Relaxed structures: Cd4Hg4S5Te3

One point defect at a time was put into Cd4Hg4S5Te3: S vacancy (site 4 of 5); Hg-on-S antisite (site 5 of 5); Hg vacancy (site 2 of 4). The perfect cell has 32 atoms. Its lattice was held, and the atoms relaxed.

Cd4Hg4S5Te3 (Pm), relaxed in r2SCAN+D4:
{"group": "Pm", "cell": {"a": 7.486, "b": 4.335, "c": 14.413, "beta": 100.06}, "sites": [["Cd", "1a", 0.2551, 0, 0.7636], ["Cd", "1b", 0.4719, 0.5, 0.9926], ["Cd", "1b", 0.7581, 0.5, 0.769], ["Cd", "1b", 0.9962, 0.5, 0.4827], ["Hg", "1a", 0.016, 0, 0.0002], ["Hg", "1a", 0.4949, 0, 0.4838], ["Hg", "1a", 0.7537, 0, 0.2594], ["Hg", "1b", 0.2527, 0.5, 0.2459], ["S", "1a", 0.4313, 0, 0.3043], ["S", "1a", 0.9435, 0, 0.8181], ["S", "1b", 0.1855, 0.5, 0.0626], ["S", "1b", 0.4359, 0.5, 0.8146], ["S", "1b", 0.941, 0.5, 0.3063], ["Te", "1a", 0.1872, 0, 0.566], ["Te", "1a", 0.685, 0, 0.0627], ["Te", "1b", 0.6921, 0.5, 0.5681]]}

A neutral S vacancy (site 4 of 5) in Cd4Hg4S5Te3 (Pm), 32-atom cell, relaxed in r2SCAN:
31
Lattice="0 -8.7009 0 -7.5192 4.3505 0.0062 2.5181 -4.3505 -14.2586" pbc="T T T"
S -3.827 -6.536 -13.462
S -3.827 -2.164 -13.462
Te -0.107 -4.35 -13.296
Te -0.072 -8.701 -12.95
Hg -4.099 -6.064 -11.001
Hg -4.099 -2.637 -11.001
Hg 0.636 -4.35 -10.588
Hg -1.145 -8.701 -10.095
S -2.455 -4.35 -10.065
S 1.288 -10.799 -9.802
S 1.288 -6.603 -9.802
Hg -2.732 -4.35 -7.568
Hg -1.826 -8.701 -7.411
Cd -6.045 -1.985 -7.286
Cd -6.045 1.985 -7.286
Te -1.112 -6.31 -6.218
Te -5.085 -4.35 -6.157
Te -1.112 -2.391 -6.218
Te -4.504 0 -6.177
Cd -1.213 -6.531 -3.364
Cd -1.213 -2.17 -3.364
Cd -4.941 0 -3.362
Cd -4.911 -4.35 -3.344
S 0.072 -8.701 -2.655
S -3.713 -6.516 -2.566
S 0.063 -4.35 -2.613
S -3.713 -2.185 -2.566
Hg -0.135 -4.35 -0.062
Hg -0.082 0 -0.083
Cd -3.917 -6.41 -0.021
Cd -3.917 -2.291 -0.021

A neutral S vacancy (site 4 of 5) in Cd4Hg4S5Te3 (Pm), 32-atom cell, relaxed in PBEsol:
31
Lattice="0 -8.614 0 -7.4483 4.307 0.0052 2.4926 -4.307 -14.1292" pbc="T T T"
S -3.791 -6.476 -13.296
S -3.791 -2.138 -13.296
Te -0.12 -4.307 -13.248
Te -0.047 -8.614 -12.866
Hg -4.082 -6.004 -10.841
Hg -4.082 -2.61 -10.841
Hg 0.358 -4.307 -10.54
Hg -0.837 -8.614 -10.079
S -2.446 -4.307 -9.906
S 1.238 -10.737 -9.698
S 1.238 -6.491 -9.698
Hg -1.758 -8.614 -7.541
Hg -2.667 -4.307 -7.381
Cd -5.998 -1.904 -7.204
Cd -5.998 1.904 -7.204
Te -1.103 -6.291 -6.136
Te -5.093 -4.307 -6.139
Te -1.103 -2.322 -6.136
Te -4.363 0 -6.14
Cd -4.901 -4.307 -3.359
Cd -4.903 0 -3.359
Cd -1.217 -6.465 -3.313
Cd -1.217 -2.149 -3.313
S 0.054 -8.614 -2.613
S -3.704 -6.44 -2.559
S 0.059 -4.307 -2.58
S -3.704 -2.174 -2.559
Hg -0.031 0 -0.061
Cd -3.902 -6.336 -0.042
Hg -0.028 -4.307 -0.045
Cd -3.902 -2.278 -0.042

A neutral S vacancy (site 4 of 5) in Cd4Hg4S5Te3 (Pm), 32-atom cell, relaxed in r2SCAN+D4:
31
Lattice="0 -8.6694 0 -7.4859 4.3347 0.0061 2.5068 -4.3347 -14.1929" pbc="T T T"
S -3.81 -6.525 -13.376
S -3.81 -2.144 -13.376
Te -0.125 -4.335 -13.219
Te -0.062 -8.669 -12.905
Hg -4.05 -6.042 -10.908
Hg -4.05 -2.627 -10.908
Hg 0.634 -4.335 -10.515
Hg -1.15 -8.669 -10.149
S -2.409 -4.335 -9.99
S 1.274 -10.745 -9.761
S 1.274 -6.594 -9.761
Hg -1.842 -8.669 -7.506
Hg -2.698 -4.335 -7.486
Cd -6.033 -1.971 -7.249
Cd -6.033 1.971 -7.249
Te -1.121 -6.327 -6.187
Te -1.121 -2.342 -6.187
Te -4.473 0 -6.166
Te -5.074 -4.335 -6.13
Cd -4.929 0 -3.363
Cd -1.211 -6.512 -3.345
Cd -4.889 -4.335 -3.334
Cd -1.211 -2.157 -3.345
S 0.073 -8.669 -2.635
S -3.703 -6.497 -2.558
S 0.056 -4.335 -2.595
S -3.703 -2.173 -2.558
Hg -0.103 0 -0.079
Cd -3.906 -6.388 -0.026
Hg -0.067 -4.335 -0.04
Cd -3.906 -2.281 -0.026

A neutral Hg vacancy (site 2 of 4) in Cd4Hg4S5Te3 (Pm), 32-atom cell, relaxed in r2SCAN:
31
Lattice="0 -8.7009 0 -7.5192 4.3505 0.0062 2.5181 -4.3505 -14.2586" pbc="T T T"
Hg -4.893 -8.701 -14.235
S -3.763 -6.513 -13.369
S -3.763 -2.188 -13.369
Te -0.006 -8.701 -13.298
Te -0.012 -4.35 -13.326
Hg -3.638 -6.625 -10.724
Hg -3.638 -2.076 -10.724
Hg 0.001 -4.35 -10.483
Hg -0.153 -8.701 -10.424
S 1.284 -10.861 -9.858
S 1.284 -6.541 -9.858
S -2.547 -4.35 -9.867
S -2.589 -8.701 -9.722
Cd 1.265 -6.432 -7.337
Hg -2.37 -4.35 -7.266
Cd 1.265 -2.269 -7.337
Te -1.362 -6.803 -6.273
Te -1.362 -1.898 -6.273
Te -4.657 0 -6.287
Te -5.008 -4.35 -6.192
Cd -5.018 0 -3.474
Cd -1.234 -6.528 -3.398
Cd -1.234 -2.173 -3.398
Cd -5.013 -4.35 -3.34
S -3.771 -6.531 -2.655
S 0.028 -4.35 -2.663
S -3.771 -2.17 -2.655
S 0.023 -8.701 -2.599
Cd -3.952 -2.185 -0.117
Cd -3.952 2.185 -0.117
Hg -7.438 0 -0.032

A neutral Hg vacancy (site 2 of 4) in Cd4Hg4S5Te3 (Pm), 32-atom cell, relaxed in PBEsol:
31
Lattice="0 -8.614 0 -7.4483 4.307 0.0052 2.4926 -4.307 -14.1292" pbc="T T T"
Hg -4.833 -8.614 -14.116
Te 0.005 -8.614 -13.177
S -3.73 -6.448 -13.235
Te -0.008 -4.307 -13.207
S -3.73 -2.166 -13.235
Hg -3.623 -6.557 -10.608
Hg -3.623 -2.057 -10.608
Hg -0.003 -4.307 -10.396
Hg -0.149 -8.614 -10.338
S 1.27 -10.754 -9.758
S 1.27 -6.474 -9.758
S -2.522 -4.307 -9.771
S -2.561 -8.614 -9.607
Cd 1.24 -6.355 -7.252
Cd 1.24 -2.259 -7.252
Hg -2.351 -4.307 -7.195
Te -4.551 0 -6.251
Te -1.381 -6.783 -6.232
Te -1.381 -1.831 -6.232
Te -4.969 -4.307 -6.133
Cd -4.963 0 -3.463
Cd -1.225 -6.467 -3.388
Cd -1.225 -2.147 -3.388
Cd -4.965 -4.307 -3.309
S 0.03 -4.307 -2.656
S 0.022 -8.614 -2.576
S -3.734 -6.467 -2.631
S -3.734 -2.147 -2.631
Cd -3.915 -2.165 -0.113
Hg -7.347 0 -0.054
Cd -3.915 2.165 -0.113

A neutral Hg vacancy (site 2 of 4) in Cd4Hg4S5Te3 (Pm), 32-atom cell, relaxed in r2SCAN+D4:
31
Lattice="0 -8.6694 0 -7.4859 4.3347 0.0061 2.5068 -4.3347 -14.1929" pbc="T T T"
Hg -4.869 -8.669 -14.167
S -3.749 -6.488 -13.304
Te -0.015 -4.335 -13.265
S -3.749 -2.181 -13.304
Te -0.009 -8.669 -13.229
Hg -3.622 -6.603 -10.669
Hg -3.622 -2.066 -10.669
Hg -0.157 -8.669 -10.362
Hg -0.003 -4.335 -10.433
S 1.28 -10.821 -9.815
S 1.28 -6.517 -9.815
S -2.539 -4.335 -9.821
S -2.582 -8.669 -9.651
Cd 1.26 -6.403 -7.301
Cd 1.26 -2.266 -7.301
Hg -2.351 -4.335 -7.227
Te -1.363 -6.796 -6.254
Te -1.363 -1.873 -6.254
Te -4.614 0 -6.268
Te -4.986 -4.335 -6.165
Cd -4.994 0 -3.465
Cd -1.228 -6.507 -3.39
Cd -1.228 -2.163 -3.39
Cd -4.99 -4.335 -3.325
S 0.028 -4.335 -2.658
S 0.023 -8.669 -2.588
S -3.753 -6.508 -2.648
S -3.753 -2.161 -2.648
Cd -3.935 -2.178 -0.118
Cd -3.935 2.178 -0.118
Hg -7.407 0 -0.035
